Relaxed structures: V3Ga

In V3Ga, every V atom was replaced by Ti, Mo or Ta. Each began in the structure of V3Ga, and the atoms and the lattice relaxed within its symmetry.

V3Ga (Cmmm), relaxed in r2SCAN (VASP):
{"group": "Cmmm", "cell": {"a": 3.237, "b": 3.993, "c": 8.42}, "sites": [["Ga", "2a", 0, 0, 0], ["V", "2d", 0, 0, 0.5], ["V", "4l", 0, 0.5, 0.2493]]}

V3Ga (Cmmm), relaxed in LAK (VASP):
{"group": "Cmmm", "cell": {"a": 3.289, "b": 4.035, "c": 8.546}, "sites": [["Ga", "2a", 0, 0, 0], ["V", "2d", 0, 0, 0.5], ["V", "4l", 0, 0.5, 0.249]]}

V3Ga (Cmmm), relaxed in PBEsol (CP2K):
{"group": "Cmmm", "cell": {"a": 3.15, "b": 4.085, "c": 8.343}, "sites": [["Ga", "2a", 0, 0, 0], ["V", "2d", 0, 0, 0.5], ["V", "4l", 0, 0.5, 0.253]]}

Ti3Ga (P4/mmm), relaxed in r2SCAN (VASP):
{"group": "P4/mmm", "cell": {"a": 3.167, "c": 6.581}, "sites": [["Ga", "1a", 0, 0, 0], ["Ti", "1b", 0, 0, 0.5], ["Ti", "2h", 0.5, 0.5, 0.2433]]}

Ti3Ga (P4/mmm), relaxed in PBE (Quantum ESPRESSO):
{"group": "P4/mmm", "cell": {"a": 3.228, "c": 6.381}, "sites": [["Ga", "1a", 0, 0, 0], ["Ti", "1b", 0, 0, 0.5], ["Ti", "2h", 0.5, 0.5, 0.2456]]}

Ti3Ga (P4/mmm), relaxed in PBEsol (CP2K) (doubtful: it relaxed to a cell whose proportions differ from the given one's by over 8%):
{"group": "P4/mmm", "cell": {"a": 3.244, "c": 6.091}, "sites": [["Ga", "1a", 0, 0, 0], ["Ti", "1b", 0, 0, 0.5], ["Ti", "2h", 0.5, 0.5, 0.2465]]}

Mo3Ga (Cmmm), unstable to distortion according to a learned potential, relaxed in r2SCAN (VASP):
{"group": "Cmmm", "cell": {"a": 3.195, "b": 4.476, "c": 8.677}, "sites": [["Ga", "2a", 0, 0, 0], ["Mo", "2d", 0, 0, 0.5], ["Mo", "4l", 0, 0.5, 0.2477]]}

Mo3Ga (Cmmm), unstable to distortion according to a learned potential, relaxed in PBE (Quantum ESPRESSO):
{"group": "Cmmm", "cell": {"a": 3.194, "b": 4.496, "c": 8.715}, "sites": [["Ga", "2a", 0, 0, 0], ["Mo", "2d", 0, 0, 0.5], ["Mo", "4l", 0, 0.5, 0.2493]]}

Mo3Ga (Cmmm), unstable to distortion according to a learned potential, relaxed in PBEsol (CP2K):
{"group": "Cmmm", "cell": {"a": 3.178, "b": 4.463, "c": 8.659}, "sites": [["Ga", "2a", 0, 0, 0], ["Mo", "2d", 0, 0, 0.5], ["Mo", "4l", 0, 0.5, 0.2487]]}

Ta3Ga (Cmmm), relaxed in PBE (Quantum ESPRESSO):
{"group": "Cmmm", "cell": {"a": 3.458, "b": 4.518, "c": 8.99}, "sites": [["Ga", "2a", 0, 0, 0], ["Ta", "2d", 0, 0, 0.5], ["Ta", "4l", 0, 0.5, 0.2412]]}

Ta3Ga (Cmmm), relaxed in LAK (VASP):
{"group": "Cmmm", "cell": {"a": 3.567, "b": 4.474, "c": 9.053}, "sites": [["Ga", "2a", 0, 0, 0], ["Ta", "2d", 0, 0, 0.5], ["Ta", "4l", 0, 0.5, 0.2376]]}

Ta3Ga (Cmmm), relaxed in PBEsol (CP2K):
{"group": "Cmmm", "cell": {"a": 3.415, "b": 4.491, "c": 8.894}, "sites": [["Ga", "2a", 0, 0, 0], ["Ta", "2d", 0, 0, 0.5], ["Ta", "4l", 0, 0.5, 0.2412]]}

Ta3Ga (Cmmm), held on the lattice of V3Ga, relaxed in r2SCAN (VASP):
{"group": "Cmmm", "cell": {"a": 3.237, "b": 3.993, "c": 8.42}, "sites": [["Ga", "2a", 0, 0, 0], ["Ta", "2d", 0, 0, 0.5], ["Ta", "4l", 0, 0.5, 0.2351]]}

Ta3Ga (Cmmm), held on the lattice of V3Ga, relaxed in PBE (Quantum ESPRESSO):
{"group": "Cmmm", "cell": {"a": 3.192, "b": 4.109, "c": 8.433}, "sites": [["Ga", "2a", 0, 0, 0], ["Ta", "2d", 0, 0, 0.5], ["Ta", "4l", 0, 0.5, 0.2369]]}

Ta3Ga (Cmmm), held on the lattice of V3Ga, relaxed in PBEsol (CP2K):
{"group": "Cmmm", "cell": {"a": 3.15, "b": 4.085, "c": 8.343}, "sites": [["Ga", "2a", 0, 0, 0], ["Ta", "2d", 0, 0, 0.5], ["Ta", "4l", 0, 0.5, 0.2372]]}
